Computed properties of GaTeS (P21/c)

This crystal was derived from InTeS (P21/c) by replacing In by Ga.

Structure relaxed by r2SCAN in the program VASP. Also run on that structure: the hybrid HSE06 (VASP). Relaxed separately: PBEsol (VASP).

Computing times, on virtual CPUs of a shared AMD EPYC server
Method | k-points | One run
r2SCAN (VASP) | 5×6×4 | 2.8 min on 6 CPUs
PBEsol (VASP) | 5×6×4 | 4.3 min on 2 CPUs
revTPSS (VASP) | 5×6×4 | 3.9 min on 8 CPUs
HSE06 (VASP) | 3×4×2 | 13 min on 16 CPUs
One run is the wall time to compute the 12-atom cell from scratch, at fixed geometry with those k-points, plus any analysis of its bands, orbitals and charges, which differs between methods.

The cell's proportions changed by 24% as it relaxed. A machine-learned potential finds that this structure, once disturbed, distorts and gains at least 37 meV per atom. Spin-orbit coupling is left out of the properties listed below, though the crystal holds Te. The formation energy's elemental references include the S8 molecule. Optical values are for the mean permittivity over polarisations, from direct transitions, broadened by 0.1 eV or more, and lack excitons, local fields and phonons. They have a k-mesh of their own (8×8×6), which can leave them a few per cent off. The onset of absorption is not the band gap. In tests on known crystals, it was typically 23% too low in PBEsol and 8% too low in r2SCAN. Free electrons have Gaussian fillings of 0.2 eV here, and an assumed damping of 0.1 eV. In tests on known metals, the reflectance of orange or red light was typically 5 points off, but up to 30 in coloured ones such as copper and gold.

The crystal is monoclinic (P21/c). Its primitive cell in POSCAR format:
GaTeS
1.0
6.7692 0 -0.0182
0 5.7063 0
-0.151 0 7.6967
S Ga Te
4 4 4
Direct
0.0508 0.233 0.3751
0.9492 0.767 0.6249
0.9492 0.733 0.1249
0.0508 0.267 0.8751
0.1388 0.6702 0.8768
0.8612 0.3298 0.1232
0.8612 0.1702 0.6232
0.1388 0.8298 0.3768
0.4953 0.1979 0.1203
0.5047 0.8021 0.8797
0.5047 0.6979 0.3797
0.4953 0.3021 0.6203

Band gap (eV): r2SCAN gives 0.05, HSE06 gives 0.46, PBEsol gives 0.00
Formation energy (eV/atom): r2SCAN gives −0.453, PBEsol gives −0.380
Volume per atom (Å³): r2SCAN gives 24.77, PBEsol gives 23.54
Onset of strong absorption (10 per μm), in eV: r2SCAN gives 1.02
Reflectance at 589 nm (%): r2SCAN gives 37.9, PBEsol gives 37.9
Refractive index at 589 nm: r2SCAN gives 2.97, PBEsol gives 2.57

At 0 K, the machine-learned potential PET-OMAD-S finds a vibration that is very soft or unstable.